Relaxed structures: Zr3SeTe5

One point defect at a time was put into Zr3SeTe5: Zr vacancy (site 3 of 3); Te vacancy (site 5 of 5); H interstitial. The perfect cell has 36 atoms. Its lattice was held, and the atoms relaxed.

Zr3SeTe5 (P3m1), relaxed in rVV10:
{"group": "P3m1", "cell": {"a": 3.984, "c": 19.954}, "sites": [["Se", "1a", 0, 0, 0.0837], ["Te", "1a", 0, 0, 0.4198], ["Te", "1a", 0, 0, 0.7589], ["Te", "1c", "2/3", "1/3", 0.2376], ["Te", "1c", "2/3", "1/3", 0.5767], ["Te", "1c", "2/3", "1/3", 0.9168], ["Zr", "1b", "1/3", "2/3", 0.01], ["Zr", "1b", "1/3", "2/3", 0.3286], ["Zr", "1b", "1/3", "2/3", 0.6679]]}

A neutral Zr vacancy (site 3 of 3) in Zr3SeTe5 (P3m1), 36-atom cell, relaxed in rVV10:
35
Lattice="7.9672 0 0 -3.9836 6.8998 0 0 0 19.9544" pbc="T T T"
Te 1.993 1.148 1.648
Te 5.973 1.148 1.647
Te -0.001 4.601 1.648
Te 3.983 4.599 1.644
Te 3.989 0.003 4.836
Te -1.99 3.454 4.826
Te 2 3.455 4.826
Te -3.979 6.899 4.826
Zr 0.005 2.302 6.639
Zr 3.989 2.308 6.653
Zr -1.99 5.751 6.652
Zr 2.001 5.75 6.653
Te 1.993 1.154 8.461
Te 5.984 1.155 8.462
Te 0.004 4.598 8.461
Te 3.989 4.603 8.5
Te -0.005 6.897 11.538
Te -0.004 0.05 11.629
Te -1.95 3.421 11.629
Te 1.989 3.448 11.596
Zr 3.98 2.3 13.369
Zr -1.997 5.747 13.371
Zr 1.99 5.746 13.369
Te 1.965 1.166 15.119
Te 0 4.568 15.119
Te 5.94 1.129 15.156
Te 3.981 4.598 15.197
Se -0.001 0.002 18.271
Se -1.991 3.448 18.271
Se 1.989 3.448 18.271
Se -0.001 6.899 18.259
Zr -0.001 2.299 19.738
Zr 3.982 2.297 19.732
Zr -1.992 5.75 19.731
Zr 1.989 5.75 19.732

A neutral Te vacancy (site 5 of 5) in Zr3SeTe5 (P3m1), 36-atom cell, relaxed in rVV10:
{"group": "P3m1", "cell": {"a": 7.967, "c": 19.954}, "sites": [["Se", "1c", "2/3", "1/3", 0.9159], ["Se", "3d", 0.1664, 0.3327, 0.9156], ["Te", "1a", 0, 0, 0.083], ["Te", "1a", 0, 0, 0.4237], ["Te", "1c", "2/3", "1/3", 0.2417], ["Te", "1c", "2/3", "1/3", 0.5787], ["Te", "3d", 0.0003, 0.5001, 0.0827], ["Te", "3d", 0.0003, 0.5002, 0.4238], ["Te", "3d", 0.1648, 0.3297, 0.5822], ["Te", "3d", 0.1667, 0.3334, 0.2416], ["Te", "3d", 0.5015, 0.003, 0.7627], ["Zr", "1b", "1/3", "2/3", 0.3321], ["Zr", "1b", "1/3", "2/3", 0.6722], ["Zr", "1b", "1/3", "2/3", 0.9893], ["Zr", "3d", 0.3331, 0.1665, 0.3323], ["Zr", "3d", 0.3331, 0.1665, 0.9897], ["Zr", "3d", 0.3429, 0.1715, 0.6699]]}

A neutral Te vacancy (site 5 of 5) in Zr3SeTe5 (P3m1), 36-atom cell, relaxed in r2SCAN+D3(BJ):
{"group": "P3m1", "cell": {"a": 7.899, "c": 19.965}, "sites": [["Se", "1c", "2/3", "1/3", 0.9178], ["Se", "3d", 0.1664, 0.3329, 0.9176], ["Te", "1a", 0, 0, 0.0816], ["Te", "1a", 0, 0, 0.4224], ["Te", "1c", "2/3", "1/3", 0.2436], ["Te", "1c", "2/3", "1/3", 0.5804], ["Te", "3d", 0.0002, 0.5001, 0.0814], ["Te", "3d", 0.0002, 0.5001, 0.4225], ["Te", "3d", 0.1655, 0.3309, 0.5824], ["Te", "3d", 0.1667, 0.3333, 0.2435], ["Te", "3d", 0.5016, 0.0032, 0.76], ["Zr", "1b", "1/3", "2/3", 0.3326], ["Zr", "1b", "1/3", "2/3", 0.6707], ["Zr", "1b", "1/3", "2/3", 0.9899], ["Zr", "3d", 0.3332, 0.1666, 0.9901], ["Zr", "3d", 0.3332, 0.1666, 0.3328], ["Zr", "3d", 0.338, 0.169, 0.6692]]}

A neutral H interstitial in Zr3SeTe5 (P3m1), 36-atom cell, relaxed in rVV10:
{"group": "P3m1", "cell": {"a": 7.967, "c": 19.954}, "sites": [["H", "1a", 0, 0, 0.964], ["Se", "1c", "2/3", "1/3", 0.9198], ["Se", "3d", 0.1772, 0.3543, 0.9113], ["Te", "1a", 0, 0, 0.0926], ["Te", "1a", 0, 0, 0.4222], ["Te", "1a", 0, 0, 0.7614], ["Te", "1c", "2/3", "1/3", 0.24], ["Te", "1c", "2/3", "1/3", 0.5793], ["Te", "3d", 0.1668, 0.3336, 0.5793], ["Te", "3d", 0.1673, 0.3346, 0.24], ["Te", "3d", 0.5003, 0.0006, 0.4224], ["Te", "3d", 0.5005, 0.001, 0.7615], ["Te", "3d", 0.5039, 0.0078, 0.0798], ["Zr", "1b", "1/3", "2/3", 0.3317], ["Zr", "1b", "1/3", "2/3", 0.6708], ["Zr", "1b", "1/3", "2/3", 0.9942], ["Zr", "3d", 0.3028, 0.1514, 0.9846], ["Zr", "3d", 0.3332, 0.1666, 0.3307], ["Zr", "3d", 0.3333, 0.1666, 0.6704]]}

A neutral H interstitial in Zr3SeTe5 (P3m1), 36-atom cell, relaxed in r2SCAN+D3(BJ):
{"group": "P3m1", "cell": {"a": 7.899, "c": 19.965}, "sites": [["H", "1a", 0, 0, 0.9639], ["Se", "1c", "2/3", "1/3", 0.9213], ["Se", "3d", 0.177, 0.354, 0.9131], ["Te", "1a", 0, 0, 0.0911], ["Te", "1a", 0, 0, 0.4204], ["Te", "1a", 0, 0, 0.7597], ["Te", "1c", "2/3", "1/3", 0.2416], ["Te", "1c", "2/3", "1/3", 0.5809], ["Te", "3d", 0.1668, 0.3336, 0.5809], ["Te", "3d", 0.1671, 0.3342, 0.2416], ["Te", "3d", 0.5002, 0.0004, 0.4206], ["Te", "3d", 0.5004, 0.0009, 0.7598], ["Te", "3d", 0.504, 0.0079, 0.0783], ["Zr", "1b", "1/3", "2/3", 0.3313], ["Zr", "1b", "1/3", "2/3", 0.6709], ["Zr", "1b", "1/3", "2/3", 0.9942], ["Zr", "3d", 0.3035, 0.1517, 0.9849], ["Zr", "3d", 0.3333, 0.1666, 0.3306], ["Zr", "3d", 0.3333, 0.1667, 0.6704]]}
